Ga8Te4Se3S (P3m1)

Ga8Te4Se3S was derived from Ga2TeSe (P-6m2; itself made from InSe by substitution) by replacing 25% of the Se by S in an ordered pattern. Its cell repeats the parent's along one axis only, so it is a superlattice, whose gap and energy can be far from those of a well-mixed alloy.

The geometry is from PBE+D3(BJ) (VASP, 450 eV cutoff) under symmetry constraints. Values from the machine-learned potential PET-OMat-S+D3(BJ) follow a separate relaxation.

Computing times, on virtual CPUs of a shared server
Method | k-points | One run
PBE+D3(BJ) (VASP) | 8×8×1 | not given
r2SCAN+D3(BJ) (GPAW) | 8×8×1 | 4.5 min on 2 CPUs
PET-OMat-S+D3(BJ) | n/a | under 1 s on 1 CPU
One run is the wall time to compute the 16-atom cell from scratch, at fixed geometry with those k-points, plus any analysis of its bands, orbitals and charges, which differs between methods.

Spin-orbit coupling is left out of the properties listed below, though the crystal holds Te. The formation energy's elemental references include the S8 molecule.

data_Ga8Te4Se3S
_symmetry_space_group_name_H-M 'P3m1'
_symmetry_Int_Tables_number 156
_cell_length_a 3.913
_cell_length_b 3.913
_cell_length_c 32.374
_cell_angle_alpha 90
_cell_angle_beta 90
_cell_angle_gamma 120
loop_
_atom_site_label
_atom_site_fract_x
_atom_site_fract_y
_atom_site_fract_z
Ga1 0 0 0.0383
Ga2 0 0 0.5351
Ga3 0.3333 0.6667 0.2901
Ga4 0.3333 0.6667 0.786
Ga5 0.3333 0.6667 0.215
Ga6 0.3333 0.6667 0.7109
Ga7 0 0 0.4593
Ga8 0 0 0.9625
S1 0.3333 0.6667 0.4307
Se1 0.3333 0.6667 0.9281
Se2 0.3333 0.6667 0.0727
Se3 0.3333 0.6667 0.5695
Te1 0 0 0.1731
Te2 0 0 0.669
Te3 0 0 0.3319
Te4 0 0 0.8278

Method | Band gap (eV) | Formation energy (eV/atom) | Volume per atom (Å³)
PBE+D3(BJ) | 0.18 | −0.413 | 26.83
PET-OMat-S+D3(BJ) | n/a | −0.417 | 26.79

The PBE+D3(BJ) gap is so narrow that the bands may be crossed or inverted. r2SCAN+D3(BJ) in the program GPAW disagrees on the band gap, giving 0.49 eV.

At 0 K, PET-OMat-S+D3(BJ) finds a vibration that is very soft or unstable.